Relaxed structures: KBa3

In KBa3, a fraction x of the K atoms was replaced by Rb. Every composition used one cell of 8 atoms with 2 of these sites, and the atoms and the lattice relaxed.

KBa3 (P63/mmc), relaxed in PBEsol (our DFT code):
{"group": "P6_3/mmc", "cell": {"a": 8.835, "c": 7.313}, "sites": [["Ba", "6h", 0.1634, 0.3267, 0.25], ["K", "2d", "1/3", "2/3", 0.75]]}

KBa3 (P63/mmc), relaxed in LDA (VASP):
{"group": "P6_3/mmc", "cell": {"a": 8.581, "c": 7.077}, "sites": [["Ba", "6h", 0.1637, 0.3275, 0.25], ["K", "2d", "1/3", "2/3", 0.75]]}

KBa3 (P63/mmc), relaxed in r2SCAN (our DFT code):
{"group": "P6_3/mmc", "cell": {"a": 9.174, "c": 7.608}, "sites": [["Ba", "6h", 0.1631, 0.3261, 0.25], ["K", "2d", "1/3", "2/3", 0.75]]}

KBa3 (P63/mmc), relaxed in RPBE (SIESTA):
{"group": "P6_3/mmc", "cell": {"a": 8.801, "c": 7.252}, "sites": [["Ba", "6h", 0.1656, 0.3312, 0.25], ["K", "2d", "1/3", "2/3", 0.75]]}

RbKBa6 (P-6m2), relaxed in LDA (VASP):
{"group": "P-6m2", "cell": {"a": 8.633, "c": 7.111}, "sites": [["Ba", "3j", 0.3415, 0.1707, 0], ["Ba", "3k", 0.5033, 0.0067, 0.5], ["K", "1c", "1/3", "2/3", 0], ["Rb", "1b", 0, 0, 0.5]]}

RbKBa6 (P-6m2), relaxed in RPBE (SIESTA):
{"group": "P-6m2", "cell": {"a": 8.871, "c": 7.282}, "sites": [["Ba", "3j", 0.3374, 0.1687, 0], ["Ba", "3k", 0.5013, 0.0027, 0.5], ["K", "1c", "1/3", "2/3", 0], ["Rb", "1b", 0, 0, 0.5]]}

RbBa3 (P63/mmc), relaxed in PBEsol (our DFT code):
{"group": "P6_3/mmc", "cell": {"a": 8.952, "c": 7.396}, "sites": [["Ba", "6h", 0.1618, 0.3237, 0.25], ["Rb", "2d", "1/3", "2/3", 0.75]]}

RbBa3 (P63/mmc), relaxed in LDA (VASP):
{"group": "P6_3/mmc", "cell": {"a": 8.69, "c": 7.148}, "sites": [["Ba", "6h", 0.1621, 0.3242, 0.25], ["Rb", "2d", "1/3", "2/3", 0.75]]}

RbBa3 (P63/mmc), relaxed in RPBE (SIESTA):
{"group": "P6_3/mmc", "cell": {"a": 8.94, "c": 7.316}, "sites": [["Ba", "6h", 0.1643, 0.3285, 0.25], ["Rb", "2d", "1/3", "2/3", 0.75]]}
